Relaxed structures: BaSr2Zn

In BaSr2Zn, one Zn atom in 8 was replaced by Mg, Cd or In. All runs used one cell of 32 atoms, in which the atoms and the lattice relaxed.

BaSr2Zn (C2/m), relaxed in r2SCAN:
{"group": "C2/m", "cell": {"a": 8.16, "b": 8.164, "c": 11.377, "beta": 110.94}, "sites": [["Ba", "4i", 0.1586, 0, 0.3168], ["Sr", "4e", 0.25, 0.25, 0], ["Sr", "4i", 0.163, 0.5, 0.3257], ["Zn", "4h", 0, 0.2509, 0.5]]}

BaSr2Zn (C2/m), relaxed in PBEsol:
{"group": "C2/m", "cell": {"a": 7.995, "b": 8.006, "c": 11.032, "beta": 111.2}, "sites": [["Ba", "4i", 0.1572, 0, 0.3143], ["Sr", "4e", 0.25, 0.25, 0], ["Sr", "4i", 0.1614, 0.5, 0.3227], ["Zn", "4h", 0, 0.2509, 0.5]]}

BaSr2Zn (C2/m), relaxed in HSEsol:
{"group": "C2/m", "cell": {"a": 8.116, "b": 8.122, "c": 11.226, "beta": 111.13}, "sites": [["Ba", "4i", 0.1579, 0, 0.3153], ["Sr", "4e", 0.25, 0.25, 0], ["Sr", "4i", 0.1612, 0.5, 0.3222], ["Zn", "4h", 0, 0.2513, 0.5]]}

BaSr2Zn (C2/m), relaxed in HSE06:
{"group": "C2/m", "cell": {"a": 8.268, "b": 8.271, "c": 11.394, "beta": 111.23}, "sites": [["Ba", "4i", 0.1577, 0, 0.315], ["Sr", "4e", 0.25, 0.25, 0], ["Sr", "4i", 0.1603, 0.5, 0.3205], ["Zn", "4h", 0, 0.2509, 0.5]]}

Mg substituting for Zn in BaSr2Zn (C2/m), 1 in 8, relaxed in r2SCAN:
32
Lattice="-2.9002 -2.9002 10.6235 11.6187 -0.0026 0.0042 -0.0026 11.6187 0.0042" pbc="T T T"
Sr 2.895 5.819 0.018
Sr 0.008 8.722 0.012
Sr 8.72 11.606 0.026
Sr 5.798 2.895 0.063
Ba 5.808 -0.088 3.327
Ba 5.811 5.898 3.313
Ba 0.006 -0.021 3.381
Sr 2.798 2.903 3.411
Sr 8.823 2.907 3.398
Ba 0 5.835 3.368
Sr 2.888 8.718 3.482
Sr 8.731 8.711 3.471
Zn 2.951 0.054 5.326
Zn 8.666 0.05 5.316
Zn 0.004 2.901 5.318
Mg 5.815 2.901 5.316
Zn 2.946 5.77 5.316
Zn 8.661 5.765 5.306
Zn 0.003 8.713 5.316
Zn 5.815 8.711 5.314
Sr 5.809 -0.107 7.234
Sr 0.005 -0.015 7.161
Sr -0.002 5.828 7.15
Sr 5.813 5.918 7.221
Ba 2.818 2.905 7.319
Ba 8.804 2.908 7.305
Ba 2.881 8.716 7.264
Ba 8.737 8.71 7.251
Sr -2.89 -0.004 10.606
Sr 5.821 2.917 10.569
Sr 2.897 5.821 10.614
Sr -0.006 8.708 10.62

Mg substituting for Zn in BaSr2Zn (C2/m), 1 in 8, relaxed in PBEsol:
32
Lattice="-2.8428 -2.8428 10.2869 11.3879 -0.0076 0.0025 -0.0076 11.3879 0.0025" pbc="T T T"
Sr 2.835 5.703 0.018
Sr 0.005 8.548 0.008
Sr 8.541 11.372 0.025
Sr 5.681 2.836 0.061
Ba 5.693 -0.091 3.194
Ba 0.005 -0.019 3.247
Ba -0.004 5.715 3.235
Ba 5.692 5.778 3.182
Sr 2.741 2.844 3.269
Sr 8.645 2.844 3.258
Sr 2.826 8.543 3.337
Sr 8.553 8.532 3.326
Zn 8.493 0.044 5.146
Zn 0.003 2.842 5.148
Mg 5.698 2.839 5.146
Zn 8.485 5.646 5.137
Zn 2.881 5.656 5.146
Zn 0 8.538 5.146
Zn 5.696 8.535 5.144
Zn 2.891 0.052 5.155
Sr 5.693 -0.107 7.034
Sr 0.005 -0.016 6.966
Sr -0.006 5.712 6.955
Sr 5.694 5.796 7.023
Ba 8.557 8.532 7.045
Ba 2.76 2.846 7.11
Ba 8.628 2.845 7.098
Ba 2.822 8.542 7.057
Sr 5.702 2.856 10.231
Sr -2.834 -0.004 10.267
Sr 2.835 5.702 10.274
Sr -0.011 8.533 10.284

Mg substituting for Zn in BaSr2Zn (C2/m), 1 in 8, relaxed in HSEsol:
32
Lattice="-2.8859 -2.8859 10.4701 11.5556 -0.0036 0.0023 -0.0036 11.5556 0.0023" pbc="T T T"
Sr 2.88 5.786 0.016
Sr 0.006 8.674 0.009
Sr 8.67 11.544 0.022
Sr 5.768 2.88 0.054
Ba 5.777 -0.083 3.264
Ba 0.005 -0.017 3.315
Sr 2.794 2.887 3.325
Sr 8.763 2.89 3.313
Ba -0.001 5.799 3.304
Ba 5.778 5.859 3.253
Sr 2.872 8.67 3.388
Sr 8.682 8.663 3.377
Zn 2.927 0.049 5.248
Zn 8.623 0.043 5.237
Zn 0.005 2.882 5.239
Mg 5.784 2.882 5.237
Zn 2.92 5.746 5.237
Zn 8.617 5.739 5.227
Zn 0.002 8.664 5.237
Zn 5.784 8.661 5.236
Sr 0.003 -0.016 7.098
Sr -0.004 5.795 7.087
Sr 5.78 5.873 7.15
Sr 5.777 -0.097 7.162
Ba 2.807 2.888 7.222
Ba 8.749 2.889 7.211
Ba 2.867 8.667 7.171
Ba 8.683 8.661 7.159
Sr 5.786 2.898 10.421
Sr -2.878 -0.004 10.453
Sr 2.88 5.786 10.458
Sr -0.007 8.66 10.466

Mg substituting for Zn in BaSr2Zn (C2/m), 1 in 8, relaxed in HSE06:
32
Lattice="-2.9384 -2.9384 10.62 11.7618 -0.0013 0.0019 -0.0013 11.7618 0.0019" pbc="T T T"
Sr 2.933 5.889 0.015
Sr 0.007 8.828 0.008
Sr 8.827 11.753 0.017
Sr 5.873 2.933 0.051
Ba 5.88 -0.077 3.311
Ba 0 5.901 3.347
Ba 5.883 5.958 3.299
Ba 0.004 -0.016 3.358
Sr 2.855 2.939 3.362
Sr 8.908 2.942 3.35
Sr 2.925 8.824 3.418
Sr 8.837 8.819 3.407
Zn 2.978 0.045 5.322
Zn 8.781 0.041 5.312
Zn 0.004 2.936 5.311
Mg 5.886 2.936 5.312
Zn 8.777 5.845 5.302
Zn 2.972 5.85 5.312
Zn 0.002 8.82 5.312
Zn 5.886 8.818 5.313
Sr 0.003 -0.015 7.217
Sr -0.002 5.897 7.206
Sr 5.88 -0.086 7.274
Ba 2.864 2.939 7.324
Ba 8.899 2.942 7.313
Sr 5.883 5.967 7.262
Ba 2.921 8.823 7.277
Ba 8.839 8.818 7.266
Sr -2.931 -0.005 10.607
Sr 5.889 2.949 10.573
Sr 2.934 5.89 10.608
Sr -0.006 8.815 10.616

Cd substituting for Zn in BaSr2Zn (C2/m), 1 in 8, relaxed in r2SCAN:
32
Lattice="-2.891 -2.891 10.6272 11.5849 -0.0033 0.0048 -0.0033 11.5849 0.0048" pbc="T T T"
Sr 5.787 2.89 0.023
Sr 2.89 5.796 0.013
Sr 0.002 8.693 0.007
Sr 8.69 11.578 0.015
Ba 5.793 -0.045 3.348
Ba 5.794 5.839 3.344
Ba 0.005 -0.008 3.373
Sr 2.849 2.896 3.442
Sr 8.738 2.896 3.439
Ba 0.001 5.806 3.369
Sr 2.887 8.691 3.475
Sr 8.697 8.688 3.471
Zn 2.902 0.015 5.321
Zn 8.678 0.012 5.318
Zn 0.006 2.893 5.316
Cd 5.797 2.893 5.318
Zn 2.9 5.79 5.318
Zn 8.675 5.788 5.316
Zn 0.003 8.687 5.318
Zn 5.798 8.685 5.321
Sr 0.003 -0.007 7.166
Sr 5.794 -0.048 7.198
Sr -0.001 5.803 7.162
Sr 5.794 5.841 7.195
Ba 2.852 2.897 7.293
Ba 8.735 2.897 7.289
Ba 2.885 8.69 7.267
Ba 8.699 8.686 7.264
Sr -2.887 0.001 10.622
Sr 5.8 2.903 10.613
Sr 2.895 5.8 10.624
Sr -0.002 8.689 10.629

Cd substituting for Zn in BaSr2Zn (C2/m), 1 in 8, relaxed in PBEsol:
32
Lattice="-2.8343 -2.8343 10.2907 11.3569 -0.0081 0.0032 -0.0081 11.3569 0.0032" pbc="T T T"
Sr 5.672 2.831 0.024
Sr 2.831 5.681 0.014
Sr -0.002 8.522 0.006
Sr 8.514 11.346 0.013
Ba 0.003 -0.008 3.24
Ba 5.678 -0.05 3.214
Ba -0.004 5.689 3.236
Ba 5.676 5.722 3.21
Sr 2.793 2.837 3.301
Sr 8.563 2.835 3.297
Sr 2.826 8.518 3.332
Sr 8.522 8.512 3.327
Zn 8.506 0.009 5.148
Zn 0.005 2.834 5.145
Cd 5.683 2.832 5.148
Zn 2.838 5.677 5.148
Zn 8.5 5.672 5.146
Zn 0.001 8.514 5.148
Zn 2.843 0.014 5.151
Zn 5.68 8.509 5.152
Sr 0.003 -0.007 6.97
Sr 5.679 -0.049 7
Sr -0.004 5.689 6.965
Sr 5.677 5.722 6.996
Ba 2.792 2.838 7.087
Ba 8.564 2.836 7.083
Ba 2.825 8.518 7.061
Ba 8.523 8.511 7.057
Sr -2.832 0.001 10.284
Sr 5.683 2.843 10.273
Sr 2.833 5.683 10.283
Sr -0.007 8.516 10.291

Cd substituting for Zn in BaSr2Zn (C2/m), 1 in 8, relaxed in HSEsol:
32
Lattice="-2.8765 -2.8765 10.4729 11.522 -0.0044 0.0032 -0.0044 11.522 0.0032" pbc="T T T"
Sr 5.756 2.874 0.021
Sr 2.874 5.763 0.012
Sr 0 8.645 0.005
Sr 8.641 11.515 0.01
Ba 0.004 -0.006 3.309
Ba 5.762 -0.042 3.285
Ba 0 5.772 3.304
Ba 5.762 5.802 3.281
Sr 2.842 2.88 3.355
Sr 8.681 2.879 3.351
Sr 2.871 8.643 3.382
Sr 8.648 8.639 3.378
Zn 2.883 0.015 5.242
Zn 8.63 0.011 5.24
Zn 0.007 2.875 5.236
Cd 5.766 2.875 5.24
Zn 2.881 5.76 5.24
Zn 8.626 5.759 5.237
Zn 0.004 8.638 5.24
Zn 5.766 8.634 5.243
Sr 0.002 -0.007 7.101
Sr 5.762 -0.04 7.128
Sr -0.002 5.77 7.097
Sr 5.761 5.799 7.124
Ba 2.839 2.879 7.198
Ba 8.683 2.879 7.194
Ba 2.869 8.642 7.175
Ba 8.647 8.637 7.171
Sr -2.874 0 10.469
Sr 5.767 2.885 10.458
Sr 2.878 5.767 10.467
Sr -0.004 8.641 10.474

Cd substituting for Zn in BaSr2Zn (C2/m), 1 in 8, relaxed in HSE06:
32
Lattice="-2.9308 -2.9308 10.6221 11.7338 -0.0018 0.0024 -0.0018 11.7338 0.0024" pbc="T T T"
Sr 5.863 2.929 0.02
Sr 2.929 5.87 0.011
Sr 0.002 8.804 0.004
Sr 8.803 11.729 0.008
Ba 5.867 -0.041 3.328
Ba 0 5.878 3.347
Ba 5.869 5.909 3.324
Ba 0.003 -0.007 3.352
Sr 2.896 2.933 3.388
Sr 8.839 2.933 3.383
Sr 2.925 8.802 3.413
Sr 8.808 8.8 3.408
Zn 2.937 0.012 5.316
Zn 8.791 0.01 5.314
Zn 0.005 2.93 5.31
Cd 5.871 2.93 5.314
Zn 2.936 5.865 5.314
Zn 8.789 5.865 5.311
Zn 0.003 8.798 5.314
Zn 5.872 8.796 5.317
Sr 0.001 -0.007 7.219
Sr 5.868 -0.038 7.244
Sr 0 5.876 7.214
Sr 5.868 5.905 7.239
Ba 2.892 2.932 7.303
Ba 8.842 2.934 7.299
Ba 2.924 8.801 7.28
Ba 8.808 8.798 7.275
Sr -2.928 -0.001 10.619
Sr 5.873 2.938 10.607
Sr 2.932 5.873 10.616
Sr -0.003 8.799 10.623

In substituting for Zn in BaSr2Zn (C2/m), 1 in 8, relaxed in r2SCAN:
32
Lattice="-2.8964 -2.8964 10.6136 11.6091 -0.003 0.0057 -0.003 11.6091 0.0057" pbc="T T T"
Sr 0.006 2.894 0.003
Sr 5.797 2.892 0.036
Sr 2.893 5.811 0.014
Sr 0.004 8.715 0.009
Ba 0.004 -0.015 3.379
Ba 5.806 -0.04 3.356
Sr 2.857 2.904 3.442
Sr 8.758 2.904 3.433
Ba 0.001 5.826 3.371
Ba 5.806 5.845 3.351
Sr 2.894 8.709 3.475
Sr 8.715 8.706 3.467
Zn 2.897 0.011 5.315
Zn 8.699 0.011 5.313
Zn 0.01 2.897 5.296
In 5.814 2.895 5.313
Zn 2.895 5.815 5.313
Zn 8.698 5.813 5.31
Zn 0.01 8.7 5.313
Zn 5.813 8.7 5.329
Sr 0.003 -0.006 7.158
Sr 5.806 -0.048 7.192
Sr 0.001 5.815 7.151
Sr 5.806 5.853 7.183
Ba 8.725 8.706 7.246
Ba 2.865 2.903 7.274
Ba 8.75 2.903 7.269
Ba 2.884 8.709 7.254
Sr 5.817 2.912 10.589
Sr 2.899 5.817 10.611
Sr -0.006 8.706 10.616
Sr 5.816 8.704 10.622

In substituting for Zn in BaSr2Zn (C2/m), 1 in 8, relaxed in PBEsol:
32
Lattice="-2.8396 -2.8396 10.2719 11.3791 -0.0072 0.0037 -0.0072 11.3791 0.0037" pbc="T T T"
Sr 5.681 2.834 0.041
Sr 2.834 5.695 0.013
Sr 0.001 8.541 0.009
Sr 8.534 11.366 0.008
Ba 0.002 -0.016 3.245
Ba 5.69 -0.047 3.218
Ba -0.003 5.709 3.238
Ba 5.689 5.731 3.213
Sr 2.794 2.844 3.294
Sr 8.585 2.843 3.287
Sr 2.83 8.535 3.33
Sr 8.541 8.528 3.323
Zn 2.847 0.015 5.142
Zn 8.522 0.01 5.14
Zn 0.007 2.839 5.125
In 5.694 2.838 5.14
Zn 2.844 5.689 5.14
Zn 8.517 5.686 5.137
Zn 0.003 8.53 5.14
Zn 5.693 8.526 5.154
Sr -0.003 5.702 6.95
Sr 5.689 -0.053 6.992
Sr 0.004 -0.009 6.957
Sr 5.689 5.738 6.985
Ba 2.823 8.535 7.041
Ba 8.548 8.53 7.035
Ba 2.801 2.843 7.066
Ba 8.579 2.842 7.061
Sr 5.698 2.851 10.238
Sr -2.834 -0.002 10.271
Sr 2.838 5.698 10.266
Sr -0.009 8.531 10.27

In substituting for Zn in BaSr2Zn (C2/m), 1 in 8, relaxed in HSEsol:
32
Lattice="-2.8792 -2.8792 10.4494 11.5427 -0.0043 0.0059 -0.0043 11.5427 0.0059" pbc="T T T"
Sr 0.005 2.878 0.005
Sr 5.765 2.876 0.034
Sr 2.877 5.776 0.015
Sr 0.002 8.665 0.006
Ba 0.003 -0.014 3.311
Ba 5.772 -0.033 3.293
Sr 8.697 2.887 3.346
Ba 0 5.791 3.305
Ba 5.772 5.8 3.291
Sr 2.853 2.889 3.355
Sr 2.879 8.658 3.383
Sr 8.662 8.656 3.376
Zn 2.875 0.018 5.231
Zn 8.64 0.019 5.231
Zn 0.016 2.875 5.211
In 5.788 2.871 5.231
Zn 2.87 5.789 5.231
Zn 8.641 5.785 5.231
Zn 0.017 8.642 5.231
Zn 5.784 8.644 5.251
Sr 0.003 -0.003 7.085
Sr 5.772 -0.038 7.115
Sr 0.001 5.78 7.078
Sr 5.771 5.806 7.106
Ba 8.673 8.656 7.15
Ba 2.859 2.887 7.17
Ba 8.692 2.887 7.168
Ba 2.868 8.66 7.157
Sr 5.783 2.895 10.427
Sr 2.883 5.782 10.446
Sr -0.006 8.657 10.455
Sr 5.781 8.654 10.456

In substituting for Zn in BaSr2Zn (C2/m), 1 in 8, relaxed in HSE06:
32
Lattice="-2.9327 -2.9327 10.6017 11.7497 -0.0025 0.0045 -0.0025 11.7497 0.0045" pbc="T T T"
Sr 0.004 2.93 0.006
Sr 5.87 2.929 0.027
Sr 2.929 5.879 0.014
Sr 0.003 8.82 0.002
Sr 2.927 11.744 0.007
Ba 5.877 -0.026 3.34
Ba 0 5.892 3.346
Ba 5.876 5.9 3.336
Ba 0.002 -0.013 3.353
Sr 2.91 2.94 3.39
Sr 8.844 2.939 3.38
Sr 2.933 8.812 3.411
Sr 8.816 8.811 3.404
Zn 2.926 0.012 5.305
Zn 8.802 0.013 5.305
Zn 0.012 2.93 5.285
In 5.888 2.926 5.305
Zn 2.924 5.891 5.305
Zn 8.803 5.888 5.305
Zn 0.015 8.8 5.305
Zn 5.884 8.803 5.326
Sr 0.003 -0.001 7.207
Sr 5.876 -0.03 7.231
Sr 0.002 5.882 7.199
Sr 5.875 5.904 7.221
Ba 2.915 2.939 7.275
Ba 8.841 2.938 7.271
Ba 2.922 8.814 7.265
Ba 8.828 8.813 7.258
Sr 5.885 2.945 10.584
Sr 2.936 5.885 10.597
Sr 5.884 8.81 10.604
